Relaxed structures: TiSiC2

Biaxial strain was applied to TiSiC2 in the (0001) plane. Positive strain is tensile. Indices refer to the conventional cell of the ordered crystal (R3m). The atoms and the rest of the lattice relaxed, so that the only stress is the imposed one.

TiSiC2 (R3m), relaxed in WC (Quantum ESPRESSO):
{"group": "R3m", "cell": {"a": 3.174, "c": 16.01}, "sites": [["C", "3a", 0, 0, 0.0054], ["C", "3a", 0, 0, 0.4937], ["Si", "3a", 0, 0, 0.3748], ["Ti", "3a", 0, 0, 0.876]]}

TiSiC2 (R3m), -1% biaxial strain in the (0001) plane, relaxed in PBEsol (GPAW):
{"group": "R3m", "cell": {"a": 3.142, "c": 16.093}, "sites": [["C", "3a", 0, 0, 0.5068], ["C", "3a", 0, 0, 0.9947], ["Si", "3a", 0, 0, 0.6251], ["Ti", "3a", 0, 0, 0.1235]]}

TiSiC2 (R3m), -1% biaxial strain in the (0001) plane, relaxed in WC (Quantum ESPRESSO):
{"group": "R3m", "cell": {"a": 3.142, "c": 16.097}, "sites": [["C", "3a", 0, 0, 0.0054], ["C", "3a", 0, 0, 0.4932], ["Si", "3a", 0, 0, 0.3749], ["Ti", "3a", 0, 0, 0.8765]]}

TiSiC2 (R3m), +1% biaxial strain in the (0001) plane, relaxed in PBEsol (GPAW):
{"group": "R3m", "cell": {"a": 3.205, "c": 15.916}, "sites": [["C", "3a", 0, 0, 0.0054], ["C", "3a", 0, 0, 0.4943], ["Si", "3a", 0, 0, 0.3748], ["Ti", "3a", 0, 0, 0.8755]]}

TiSiC2 (R3m), +1% biaxial strain in the (0001) plane, relaxed in WC (Quantum ESPRESSO):
{"group": "R3m", "cell": {"a": 3.206, "c": 15.922}, "sites": [["C", "3a", 0, 0, 0.5057], ["C", "3a", 0, 0, 0.9946], ["Si", "3a", 0, 0, 0.6252], ["Ti", "3a", 0, 0, 0.1245]]}

TiSiC2 (R3m), +2% biaxial strain in the (0001) plane, relaxed in PBEsol (GPAW):
{"group": "R3m", "cell": {"a": 3.237, "c": 15.826}, "sites": [["C", "3a", 0, 0, 0.0054], ["C", "3a", 0, 0, 0.4949], ["Si", "3a", 0, 0, 0.3747], ["Ti", "3a", 0, 0, 0.875]]}

TiSiC2 (R3m), +2% biaxial strain in the (0001) plane, relaxed in WC (Quantum ESPRESSO):
{"group": "R3m", "cell": {"a": 3.237, "c": 15.832}, "sites": [["C", "3a", 0, 0, 0.0053], ["C", "3a", 0, 0, 0.4949], ["Si", "3a", 0, 0, 0.3747], ["Ti", "3a", 0, 0, 0.875]]}

TiSiC2 (R3m), +2% biaxial strain in the (0001) plane, relaxed in r2SCAN (VASP):
{"group": "R3m", "cell": {"a": 3.247, "c": 15.87}, "sites": [["C", "3a", 0, 0, 0.5055], ["C", "3a", 0, 0, 0.9944], ["Si", "3a", 0, 0, 0.6249], ["Ti", "3a", 0, 0, 0.1252]]}

TiSiC2 (R3m), +2% biaxial strain in the (0001) plane, other dimensions held, relaxed in PBEsol (GPAW):
{"group": "R3m", "cell": {"a": 3.237, "c": 16.005}, "sites": [["C", "3a", 0, 0, 0.0053], ["C", "3a", 0, 0, 0.4946], ["Si", "3a", 0, 0, 0.3749], ["Ti", "3a", 0, 0, 0.8753]]}

TiSiC2 (R3m), +2% biaxial strain in the (0001) plane, other dimensions held, relaxed in WC (Quantum ESPRESSO):
{"group": "R3m", "cell": {"a": 3.237, "c": 16.01}, "sites": [["C", "3a", 0, 0, 0.0053], ["C", "3a", 0, 0, 0.4946], ["Si", "3a", 0, 0, 0.3749], ["Ti", "3a", 0, 0, 0.8753]]}
